Relaxed structures: RbHgSbSe3

Films of RbHgSbSe3 with (001) faces were cut to different thicknesses. Each has the bulk's composition, and bare surfaces. The in-plane lattice was held at the bulk's, and all atoms relaxed.

RbHgSbSe3 (P21/c), relaxed in HSE06:
{"group": "P2_1/c", "cell": {"a": 8.004, "b": 11.47, "c": 9.048, "beta": 106.23}, "sites": [["Hg", "4e", 0.4134, 0.2493, 0.4792], ["Rb", "4e", 0.0211, 0.7485, 0.3804], ["Sb", "4e", 0.4423, 0.0015, 0.2351], ["Se", "4e", 0.2376, 0.0542, 0.4026], ["Se", "4e", 0.2396, 0.0551, 0.9668], ["Se", "4e", 0.3744, 0.7217, 0.7186]]}

RbHgSbSe3 (P21/c), relaxed in PBEsol:
{"group": "P2_1/c", "cell": {"a": 7.739, "b": 11.219, "c": 8.791, "beta": 106.44}, "sites": [["Hg", "4e", 0.4097, 0.2498, 0.9778], ["Rb", "4e", 0.0111, 0.7459, 0.8781], ["Sb", "4e", 0.4523, 0.5007, 0.7371], ["Se", "4e", 0.2324, 0.0484, 0.9561], ["Se", "4e", 0.2325, 0.0483, 0.4098], ["Se", "4e", 0.3692, 0.73, 0.7172]]}

The (001) surface of RbHgSbSe3 (P21/c), 4.2 Å film, relaxed in HSE06:
12
Lattice="8.0142 0 0 0 11.4868 0 0 0 16.9989" pbc="T T F"
Se 3.592 3.217 6.087
Sb 3.154 5.61 6.728
Hg 2.54 1.53 7.699
Se 4.521 10.992 7.729
Se 0.916 5.591 8.051
Rb 6.356 2.418 8.292
Rb 7.099 9.069 8.706
Se 4.525 5.896 8.948
Se 0.921 0.495 9.27
Hg 2.901 9.957 9.3
Sb 2.287 5.877 10.271
Se 1.849 8.27 10.912

The (001) surface of RbHgSbSe3 (P21/c), 4.2 Å film, relaxed in PBEsol:
12
Lattice="7.739 0 0 0 11.2196 0 0 0 16.9989" pbc="T T F"
Se 3.4 3.154 5.999
Sb 3.029 5.542 6.719
Se 4.368 10.694 7.645
Hg 2.454 1.491 7.684
Se 0.796 5.495 8.071
Rb 6.151 2.41 8.169
Rb 6.842 8.81 8.829
Se 4.459 5.724 8.927
Hg 2.801 9.729 9.315
Se 0.886 0.525 9.353
Sb 2.226 5.678 10.28
Se 1.854 8.065 11

The (001) surface of RbHgSbSe3 (P21/c), 4.2 Å film, relaxed in r2SCAN:
12
Lattice="7.879 0 0 0 11.4309 0 0 0 16.9989" pbc="T T F"
Se 3.476 3.201 6.057
Sb 3.085 5.604 6.712
Se 4.447 10.931 7.644
Hg 2.459 1.551 7.736
Se 0.853 5.576 8.068
Rb 6.26 2.447 8.242
Rb 6.968 8.984 8.757
Se 4.497 5.855 8.931
Hg 2.89 9.88 9.263
Se 0.903 0.5 9.355
Sb 2.264 5.827 10.287
Se 1.874 8.23 10.942

The (001) surface of RbHgSbSe3 (P21/c), 8.4 Å film, relaxed in HSE06:
24
Lattice="8.0142 0 0 0 11.4868 0 0 0 21.2144" pbc="T T F"
Se 3.627 3.292 6.111
Sb 2.697 5.702 6.321
Hg 2.033 1.991 7.482
Rb 7.174 8.782 7.619
Se 0.576 5.485 7.662
Se 4.455 6.477 8.074
Se 0.527 0.504 8.688
Rb 6.058 3.202 8.755
Hg 3.463 8.572 9.19
Se 4.576 10.825 9.613
Sb 1.754 5.797 10.357
Se 1.105 8.292 10.358
Sb 2.401 0.053 10.857
Se 3.05 2.549 10.857
Se 7.593 5.081 11.602
Hg 0.692 2.829 12.025
Se 3.628 6.248 12.526
Rb 6.111 8.945 12.459
Se 7.714 0.734 13.141
Rb 4.995 3.039 13.595
Se 3.579 11.228 13.553
Hg 2.122 7.734 13.733
Sb 1.458 11.445 14.893
Se 0.528 9.035 15.103

The (001) surface of RbHgSbSe3 (P21/c), 8.4 Å film, relaxed in PBEsol:
24
Lattice="7.739 0 0 0 11.2196 0 0 0 21.2144" pbc="T T F"
Se 3.455 3.136 6.155
Sb 2.614 5.572 6.399
Hg 1.918 1.941 7.679
Se 0.432 5.385 7.67
Rb 6.869 8.637 7.693
Se 4.297 6.195 8.294
Rb 5.781 3.064 8.784
Se 0.358 0.504 8.885
Hg 3.452 8.387 9.337
Se 4.582 10.629 9.661
Sb 1.663 5.663 10.282
Se 1.038 8.203 10.4
Se 2.974 2.594 10.815
Sb 2.35 0.053 10.933
Se 7.169 5.019 11.554
Hg 0.56 2.778 11.877
Se 3.654 6.114 12.329
Rb 5.97 8.674 12.43
Se 7.454 0.585 12.921
Rb 4.882 3.027 13.522
Hg 2.094 7.551 13.535
Se 3.58 10.995 13.544
Sb 1.398 11.182 14.815
Se 0.557 8.745 15.059

The (001) surface of RbHgSbSe3 (P21/c), 8.4 Å film, relaxed in r2SCAN:
24
Lattice="7.879 0 0 0 11.4309 0 0 0 21.2144" pbc="T T F"
Se 3.588 3.248 6.111
Sb 2.676 5.673 6.335
Hg 2 1.985 7.529
Se 0.521 5.448 7.628
Rb 7.024 8.77 7.595
Se 4.418 6.394 8.149
Se 0.478 0.506 8.736
Rb 5.934 3.154 8.804
Hg 3.455 8.533 9.221
Se 4.576 10.801 9.59
Sb 1.691 5.781 10.349
Se 1.058 8.292 10.355
Sb 2.394 0.066 10.865
Se 3.027 2.577 10.859
Se 7.388 5.085 11.625
Hg 0.629 2.817 11.993
Rb 6.03 8.869 12.41
Se 3.607 6.221 12.479
Se 7.546 0.679 13.065
Rb 4.94 3.055 13.619
Se 3.564 11.164 13.586
Hg 2.085 7.7 13.685
Sb 1.408 11.389 14.879
Se 0.496 8.964 15.104

The (001) surface of RbHgSbSe3 (P21/c), 12.6 Å film, relaxed in HSE06:
36
Lattice="8.0142 0 0 0 11.4868 0 0 0 25.4299" pbc="T T F"
Se 3.778 3.248 6.127
Sb 2.766 5.589 6.351
Hg 1.989 1.836 7.125
Rb 7.259 8.817 7.426
Se 0.694 5.37 7.894
Se 0.256 0.45 8.043
Se 4.544 6.447 7.983
Hg 3.499 8.624 8.871
Rb 6.054 2.884 8.951
Se 4.426 10.951 9.113
Sb 1.697 5.702 10.312
Se 1.266 8.261 10.324
Sb 2.325 0.041 10.637
Se 2.939 2.544 10.767
Se 7.586 5.122 11.578
Rb 6.111 9.07 11.805
Hg 0.724 2.853 12.267
Se 7.457 0.625 12.465
Se 3.426 10.862 12.965
Hg 2.144 8.634 13.163
Rb 4.772 2.416 13.624
Se 3.297 6.365 13.852
Se 7.944 8.943 14.663
Sb 0.543 11.446 14.793
Se 1.603 3.226 15.106
Sb 1.172 5.784 15.118
Se 6.457 0.536 16.317
Rb 4.829 8.603 16.479
Hg 7.383 2.862 16.559
Se 6.338 5.04 17.447
Se 2.613 11.037 17.387
Se 2.175 6.117 17.536
Rb 3.624 2.67 18.004
Hg 0.879 9.651 18.305
Sb 0.103 5.898 19.079
Se 7.105 8.239 19.303

The (001) surface of RbHgSbSe3 (P21/c), 12.6 Å film, relaxed in PBEsol:
36
Lattice="7.739 0 0 0 11.2196 0 0 0 25.4299" pbc="T T F"
Se 3.946 3.073 6.44
Sb 2.856 5.386 6.749
Hg 2.264 1.617 7.515
Rb 6.907 8.487 7.59
Se 0.665 5.15 8.113
Se 0.388 0.291 8.325
Se 4.483 6.113 8.608
Hg 3.488 8.441 9.094
Se 4.362 10.765 9.17
Rb 6.04 2.712 9.351
Se 1.117 8.136 10.362
Sb 1.698 5.524 10.559
Sb 1.992 0.07 10.678
Se 2.752 2.602 10.694
Se 7.25 5.105 11.869
Rb 5.808 8.738 11.982
Se 7.261 0.544 12.181
Hg 0.721 2.818 12.509
Hg 2.049 8.401 12.921
Se 3.248 10.676 13.249
Rb 4.701 2.481 13.448
Se 3.259 6.115 13.561
Se 0.018 8.617 14.736
Sb 0.778 11.15 14.752
Sb 1.072 5.696 14.871
Se 1.653 3.084 15.068
Rb 4.469 8.508 16.079
Se 6.147 0.454 16.26
Hg 7.021 2.779 16.336
Se 6.026 5.107 16.822
Se 2.382 10.928 17.105
Se 2.105 6.07 17.317
Rb 3.602 2.733 17.84
Hg 0.506 9.603 17.915
Sb 7.653 5.833 18.681
Se 6.563 8.147 18.99

The (001) surface of RbHgSbSe3 (P21/c), 12.6 Å film, relaxed in r2SCAN:
36
Lattice="7.879 0 0 0 11.4309 0 0 0 25.4299" pbc="T T F"
Se 3.887 3.197 6.25
Sb 2.849 5.533 6.528
Hg 2.131 1.77 7.278
Rb 7.103 8.711 7.498
Se 0.695 5.275 7.97
Se 0.388 0.355 8.163
Se 4.558 6.305 8.286
Hg 3.532 8.57 8.982
Rb 6.067 2.769 9.155
Se 4.429 10.904 9.18
Sb 1.645 5.668 10.424
Se 1.198 8.249 10.356
Sb 2.223 0.06 10.664
Se 2.855 2.577 10.717
Se 7.369 5.131 11.689
Rb 5.936 8.878 11.903
Se 7.332 0.564 12.324
Hg 0.687 2.838 12.359
Hg 2.133 8.593 13.071
Se 3.367 10.867 13.106
Rb 4.763 2.553 13.526
Se 3.33 6.3 13.741
Se 7.844 8.854 14.713
Sb 0.597 11.371 14.766
Sb 1.175 5.763 15.006
Se 1.622 3.182 15.074
Se 6.27 0.527 16.25
Rb 4.632 8.662 16.275
Hg 7.167 2.861 16.448
Se 6.141 5.126 17.144
Se 2.432 11.076 17.267
Se 2.125 6.156 17.46
Rb 3.596 2.72 17.932
Hg 0.689 9.661 18.152
Sb 7.85 5.898 18.901
Se 6.812 8.234 19.18
